Relaxed structures: CuHf2Sb3

In CuHf2Sb3, one Cu atom in 4 was replaced by Zn or Pt. All runs used one cell of 24 atoms, in which the atoms and the lattice relaxed.

CuHf2Sb3 (P-4m2), relaxed in PBE (VASP):
{"group": "P-4m2", "cell": {"a": 3.92, "c": 8.575}, "sites": [["Cu", "1a", 0, 0, 0], ["Hf", "2g", 0, 0.5, 0.7375], ["Sb", "1b", 0.5, 0.5, 0], ["Sb", "2g", 0, 0.5, 0.3774]]}

Zn substituting for Cu in CuHf2Sb3 (P-4m2), 1 in 4, relaxed in PBE (VASP):
{"group": "I-4m2", "cell": {"a": 7.851, "c": 17.181}, "sites": [["Cu", "2b", 0, 0, 0.5], ["Cu", "4f", 0, 0.5, 0.5011], ["Hf", "8i", 0, 0.2492, 0.8683], ["Hf", "8i", 0, 0.2496, 0.3681], ["Sb", "8g", 0.246, 0.246, 0.5], ["Sb", "8i", 0, 0.2505, 0.6886], ["Sb", "8i", 0, 0.2506, 0.1884], ["Zn", "2a", 0, 0, 0]]}

Pt substituting for Cu in CuHf2Sb3 (P-4m2), 1 in 4, relaxed in PBE (VASP):
{"group": "I-4m2", "cell": {"a": 7.86, "c": 17.131}, "sites": [["Cu", "2b", 0, 0, 0.5], ["Cu", "4f", 0, 0.5, 0.5011], ["Hf", "8i", 0, 0.2464, 0.8709], ["Hf", "8i", 0, 0.2474, 0.3679], ["Pt", "2a", 0, 0, 0], ["Sb", "8g", 0.2466, 0.2466, 0.5], ["Sb", "8i", 0, 0.2514, 0.189], ["Sb", "8i", 0, 0.2525, 0.6894]]}
